SbGaS2Te (Imm2)

The starting structure is that of Ga2S2Te (I4_1md), with 1/2 of the Ga replaced by Sb in one ordered arrangement.

PBE: plane-wave DFT (our DFT code), gave the structure
HSE06: hybrid DFT (VASP), at the PBE geometry
PET-OMAD-S: machine-learned potential, relaxed for itself

Computing times, on virtual CPUs of a shared Intel Xeon (Granite Rapids) server
Method | k-points | One run
PBE (our DFT code) | 4×4×4 | 1.8 min on 1 CPU
r2SCAN+rVV10 (VASP) | 4×4×4 | not given
HSE06 (VASP) | 2×2×2 | not given
PET-OMAD-S | n/a | under 1 s on 1 CPU
One run is the wall time to compute the 10-atom cell from scratch, at fixed geometry with those k-points, plus any analysis of its bands, orbitals and charges, which differs between methods.

A machine-learned potential finds that this structure, once disturbed, distorts and gains at least 111 meV per atom. Spin-orbit coupling is left out of the properties listed below, though the crystal holds Te. The formation energy's elemental references include the S8 molecule.

Orthorhombic, Imm2 (No. 44), with a = 7.356 Å, b = 8.905 Å, c = 9.866 Å
S 4d (0, 0.298, 0.613), 4c (0.274, 0, 0.851)
Ga 4c (0.287, 0, 0.083)
Sb 4d (0, 0.216, 0.864)
Te 2b (0, 1/2, 0.004), 2a (0, 0, 0.239)

Ga has 3 S at 2.30 to 2.40 and 1 Te at 2.61 Å; Sb has 3 S at 2.58 to 2.79 and 1 Te at 2.88 Å.

At 0 K, PBE finds it unstable, with imaginary vibration at the zone centre (down to 137i cm⁻¹).

Band gap (eV): PBE gives 0.12, HSE06 gives 0.40
Formation energy (eV/atom): PBE gives −0.190, PET-OMAD-S gives −0.168
Volume per atom (Å³): PBE gives 32.31, PET-OMAD-S gives 29.46
Highest TO phonon at Γ (cm⁻¹): PBE gives 323, PET-OMAD-S gives 326